Magnetic moments of Mn7CoCr4O16 (C222)

The starting structure is that of Mn11ZnO16 (C222), with the Mn on one of its sites replaced by Cr, and Zn replaced by Co.

Method
VASP relaxed the atoms and the lattice in PBE+U, with PBE PAW potentials (O, Cr_pv, Mn_pv, Co), a 520 eV cutoff, Gaussian smearing of 0.05 eV, U = 3.7 eV on Cr d, U = 3.9 eV on Mn d, U = 3.32 eV on Co d and 4×4×3 k-points along the computed cell's own vectors. r2SCAN was run once at that geometry, with no U, from the same starting spins. Its potential for Cr has the 3p shell in the core. The spins are collinear and spin–orbit coupling is left out, so no moment has an orbital part. An atom's moment is the part within a sphere round it, so the atoms' moments needn't add up to the cell's. In a test, such moments on V to Ni lay typically 0.2 to 0.4 μB from measured ordered moments. In a test, a search of spin orders like the one below ended with antiparallel spins for three in four known antiferromagnets, and with parallel ones for seven in eight ferromagnets.

Computing times, on virtual CPUs of a shared Intel Xeon server
Method | k-points | Work | Runs | Total CPU time
PBE+U (VASP) | 4×4×3 | 1 cell of 28 atoms, relaxed | 12 | 11 h
r2SCAN (VASP) | 4×4×3 | 1 cell of 28 atoms, fixed geometry | 1 | 2.1 h
A total includes any relaxation, mostly from another method's geometry, and further runs for band edges, spin states, other properties or references, whose cells and meshes can differ.

The PBE+U formation energy is against the pure elements, each relaxed by the same method but with no U on Cr, Mn or Co. It includes the fitted corrections of Wang et al. (2021) that the Materials Project uses: −0.687 eV for each O, −1.999 eV for each Cr, −1.668 eV for each Mn and −1.638 eV for each Co. In a test on known compounds, such values lay typically 0.05 eV per atom from measured enthalpies, and over 0.18 in one case of ten. It doesn't show whether the crystal is stable against other compounds.

Structure
The crystal is orthorhombic (C222). Its 28-atom cell in extended XYZ format, in Å:
28
Lattice="4.1655 -4.4755 0 4.1655 4.4755 0 0 0 8.5286" pbc="T T T"
O 3.072 -1.317 5.464
O 5.063 -1.081 7.588
O 5.259 1.317 5.464
O 7.153 1.11 7.363
O 1.178 -1.11 7.363
O 3.268 -1.081 0.94
O 3.268 1.081 7.588
O 1.178 1.11 1.165
O 5.063 1.081 0.94
O 3.072 1.317 3.065
O 7.153 -1.11 1.165
O 0.976 -0.944 3.322
O 0.976 0.944 5.207
O 7.355 0.944 3.322
O 5.259 -1.317 3.065
O 7.355 -0.944 5.207
Cr 7.284 1.093 5.347
Cr 1.047 -1.093 5.347
Cr 1.047 1.093 3.181
Cr 7.284 -1.093 3.181
Mn 3.127 -1.139 7.479
Mn 5.204 1.139 7.479
Mn 5.204 -1.139 1.049
Mn 2.083 2.238 6.38
Mn 2.083 -2.238 2.149
Mn 3.127 1.139 1.049
Mn 4.166 0 4.264
Co 0 0 0

Spin moments in μB, in the same order of atoms:
PBE+U: −0.03 −0.04 0.02 0.02 −0.08 0.05 0.05 −0.08 −0.04 −0.03 0.02 0.02 0.02 −0.01 0.02 −0.01 2.94 −2.93 −2.93 2.94 3.88 −3.85 −3.85 4.56 4.56 3.88 −4.58 −2.69
r2SCAN: −0.02 −0.04 −0.01 0.01 −0.10 0.07 0.07 −0.10 −0.04 −0.02 0.01 0.02 0.02 0.01 −0.01 0.01 2.87 −2.85 −2.85 2.87 3.76 −3.71 −3.71 4.42 4.42 3.76 −4.46 −2.63

Results
Property | Method and value
Net spin moment of the 28-atom cell | PBE+U gives 2.00 μB, r2SCAN gives 2.00 μB
Formation energy | PBE+U gives −2.132 eV/atom
Volume | PBE+U gives 11.36 Å³ per atom

In PBE+U the state given has antiparallel spins that don't cancel, and a gap at the computed k-points. Its spins started with sizes of 4 μB on Cr, 5 μB on Mn and 4 μB on Co. The crystal was first relaxed from a start with parallel spins, and two other patterns of signs were then tried at that geometry. The lower lay 21 meV per atom of Co, Cr or Mn below the first state, so it was relaxed in its turn and is the one given. The first had parallel spins, with a net moment of 46.00 μB for this cell. An order that wasn't tried may lie lower. The relaxation kept the symmetry of the atoms and their starting spins. Any distortions of under 0.02 Å were then averaged out.